Relaxed structures: K3BP2

In K3BP2, a fraction x of the P atoms was replaced by As. Every composition used one cell of 12 atoms with 4 of these sites, and the atoms and the lattice relaxed.

K3BP2 (C2/c), relaxed in WC (GPAW):
{"group": "C2/c", "cell": {"a": 9.285, "b": 8.771, "c": 8.84, "beta": 110.92}, "sites": [["B", "4e", 0, 0.2163, 0.75], ["K", "4e", 0, 0.1509, 0.25], ["K", "8f", 0.2016, 0.4492, 0.9816], ["P", "8f", 0.132, 0.2213, 0.6462]]}

K3BP2 (C2/c), relaxed in BEEF-vdW (VASP):
{"group": "C2/c", "cell": {"a": 9.506, "b": 8.994, "c": 9.053, "beta": 110.76}, "sites": [["B", "4e", 0, 0.2172, 0.75], ["K", "4e", 0, 0.1529, 0.25], ["K", "8f", 0.2023, 0.4501, 0.9814], ["P", "8f", 0.1284, 0.2222, 0.6473]]}

K3BP2 (C2/c), relaxed in r2SCAN+D3(BJ)-ATM (our DFT code):
{"group": "C2/c", "cell": {"a": 9.25, "b": 8.781, "c": 8.975, "beta": 111.46}, "sites": [["B", "4e", 0, 0.2175, 0.75], ["K", "4e", 0, 0.1519, 0.25], ["K", "8f", 0.2044, 0.4494, 0.9828], ["P", "8f", 0.1283, 0.2218, 0.6448]]}

K3BP2 (C2/c), relaxed in vdW-DF (SIESTA):
{"group": "C2/c", "cell": {"a": 9.568, "b": 8.98, "c": 8.98, "beta": 110.56}, "sites": [["B", "4e", 0, 0.2165, 0.75], ["K", "4e", 0, 0.1503, 0.25], ["K", "8f", 0.201, 0.4498, 0.9835], ["P", "8f", 0.1317, 0.2223, 0.6474]]}

K6B2AsP3 (P1), relaxed in PBEsol (our DFT code):
12
Lattice="4.6962 -4.4226 0.0039 4.6773 4.4028 0.0238 -3.2066 0.0252 8.2949" pbc="T T T"
K 2.741 0.437 0.191
P 5.438 2.449 1.242
K 3.902 -3.112 2.05
B 3.878 2.498 2.091
P 2.317 2.463 2.937
K 5.074 0.47 4.007
K 1.167 -0.45 4.275
As 3.873 -2.464 5.357
K 2.298 3.096 6.243
B 2.23 -2.493 6.268
P 0.674 -2.428 7.102
K 3.409 -0.435 8.175

K6B2AsP3 (P1), relaxed in BEEF-vdW (VASP):
12
Lattice="4.8062 -4.5383 0.0099 4.789 4.5202 0.0311 -3.2712 0.0259 8.4947" pbc="T T T"
K 2.804 0.44 0.209
P 5.533 2.512 1.291
K 4 -3.177 2.1
B 3.972 2.561 2.146
P 2.411 2.522 2.998
K 5.207 0.478 4.102
K 1.202 -0.453 4.386
As 3.94 -2.521 5.504
B 2.283 -2.554 6.43
K 2.366 3.159 6.399
P 0.728 -2.486 7.27
K 3.499 -0.435 8.377

K3BAsP (Cc), relaxed in PBEsol (our DFT code):
{"group": "Cc", "cell": {"a": 9.432, "b": 8.886, "c": 8.944, "beta": 111.04}, "sites": [["As", "4a", 0.1321, 0.2204, 0.6447], ["B", "4a", 0.4951, 0.2838, 0.2543], ["K", "4a", 0.0022, 0.1481, 0.2462], ["K", "4a", 0.2041, 0.4466, 0.9819], ["K", "4a", 0.3025, 0.051, 0.0187], ["P", "4a", 0.364, 0.2774, 0.3542]]}

K3BAsP (Cc), relaxed in WC (GPAW):
{"group": "Cc", "cell": {"a": 9.43, "b": 8.888, "c": 8.927, "beta": 110.97}, "sites": [["As", "4a", 0.1327, 0.2202, 0.6447], ["B", "4a", 0.4949, 0.2841, 0.2545], ["K", "4a", 0.0023, 0.1482, 0.2462], ["K", "4a", 0.2036, 0.4467, 0.9815], ["K", "4a", 0.3033, 0.0509, 0.0191], ["P", "4a", 0.3632, 0.2775, 0.354]]}

K3BAsP (Cc), relaxed in BEEF-vdW (VASP):
{"group": "Cc", "cell": {"a": 9.674, "b": 9.127, "c": 9.153, "beta": 110.88}, "sites": [["As", "4a", 0.1291, 0.2208, 0.6462], ["B", "4a", 0.4944, 0.2834, 0.2548], ["K", "4a", 0.0029, 0.1497, 0.2456], ["K", "4a", 0.2041, 0.4474, 0.9811], ["K", "4a", 0.3032, 0.05, 0.0195], ["P", "4a", 0.3663, 0.2764, 0.3528]]}

K3BAsP (Cc), relaxed in r2SCAN+D3(BJ)-ATM (our DFT code):
{"group": "Cc", "cell": {"a": 9.379, "b": 8.886, "c": 9.075, "beta": 111.6}, "sites": [["As", "4a", 0.1293, 0.221, 0.6433], ["B", "4a", 0.4957, 0.2828, 0.254], ["K", "4a", 0.0018, 0.1502, 0.2469], ["K", "4a", 0.2059, 0.4474, 0.9826], ["K", "4a", 0.299, 0.0509, 0.0174], ["P", "4a", 0.3683, 0.2772, 0.3558]]}

K3BAsP (Cc), relaxed in vdW-DF (SIESTA):
{"group": "Cc", "cell": {"a": 9.748, "b": 9.097, "c": 9.088, "beta": 110.79}, "sites": [["As", "4a", 0.1315, 0.2214, 0.6459], ["B", "4a", 0.4947, 0.2838, 0.2547], ["K", "4a", 0.0025, 0.1478, 0.2456], ["K", "4a", 0.2031, 0.4473, 0.9838], ["K", "4a", 0.3045, 0.0497, 0.0177], ["P", "4a", 0.3638, 0.2768, 0.3523]]}

K6B2As3P (P1), relaxed in PBEsol (our DFT code):
12
Lattice="4.7511 -4.4758 -0.0034 4.7369 4.4609 0.0152 -3.2598 0.0223 8.3907" pbc="T T T"
K 2.835 0.45 0.152
As 5.567 2.482 1.212
K 3.944 -3.154 2.065
B 3.923 2.539 2.107
As 2.278 2.494 2.999
K 5.072 0.487 4.078
K 1.137 -0.475 4.369
As 3.893 -2.499 5.422
B 2.245 -2.529 6.332
K 2.317 3.177 6.305
P 0.683 -2.467 7.162
K 3.476 -0.46 8.212

K6B2As3P (P1), relaxed in BEEF-vdW (VASP):
12
Lattice="4.8785 -4.5991 0.0051 4.8659 4.5859 0.0259 -3.331 0.0238 8.6018" pbc="T T T"
K 2.92 0.454 0.165
As 5.691 2.548 1.263
K 4.057 -3.227 2.12
B 4.033 2.607 2.169
As 2.373 2.556 3.071
K 5.215 0.498 4.193
K 1.175 -0.483 4.491
As 3.974 -2.56 5.584
B 2.309 -2.593 6.506
K 2.399 3.256 6.474
P 0.745 -2.528 7.337
K 3.59 -0.465 8.425

K3BAs2 (C2/c), relaxed in r2SCAN (our DFT code):
{"group": "C2/c", "cell": {"a": 9.587, "b": 9.071, "c": 9.219, "beta": 111.61}, "sites": [["As", "8f", 0.1322, 0.2218, 0.6435], ["B", "4e", 0, 0.2168, 0.75], ["K", "4e", 0, 0.1468, 0.25], ["K", "8f", 0.2023, 0.4468, 0.9813]]}

K3BAs2 (C2/c), relaxed in WC (GPAW):
{"group": "C2/c", "cell": {"a": 9.541, "b": 8.997, "c": 9.043, "beta": 111.18}, "sites": [["As", "8f", 0.1369, 0.221, 0.644], ["B", "4e", 0, 0.2152, 0.75], ["K", "4e", 0, 0.1451, 0.25], ["K", "8f", 0.1987, 0.4462, 0.9806]]}

K3BAs2 (C2/c), relaxed in BEEF-vdW (VASP):
{"group": "C2/c", "cell": {"a": 9.805, "b": 9.249, "c": 9.294, "beta": 111.12}, "sites": [["As", "8f", 0.1334, 0.2217, 0.6451], ["B", "4e", 0, 0.2157, 0.75], ["K", "4e", 0, 0.1462, 0.25], ["K", "8f", 0.199, 0.4466, 0.9803]]}

K3BAs2 (C2/c), relaxed in r2SCAN+D3(BJ)-ATM (our DFT code):
{"group": "C2/c", "cell": {"a": 9.489, "b": 8.985, "c": 9.182, "beta": 111.84}, "sites": [["As", "8f", 0.1326, 0.2216, 0.6428], ["B", "4e", 0, 0.2164, 0.75], ["K", "4e", 0, 0.1476, 0.25], ["K", "8f", 0.2022, 0.4469, 0.982]]}

K3BAs2 (C2/c), relaxed in vdW-DF (SIESTA):
{"group": "C2/c", "cell": {"a": 9.888, "b": 9.213, "c": 9.216, "beta": 111.1}, "sites": [["As", "8f", 0.1363, 0.222, 0.6464], ["B", "4e", 0, 0.2154, 0.75], ["K", "4e", 0, 0.1448, 0.25], ["K", "8f", 0.1975, 0.4475, 0.9821]]}
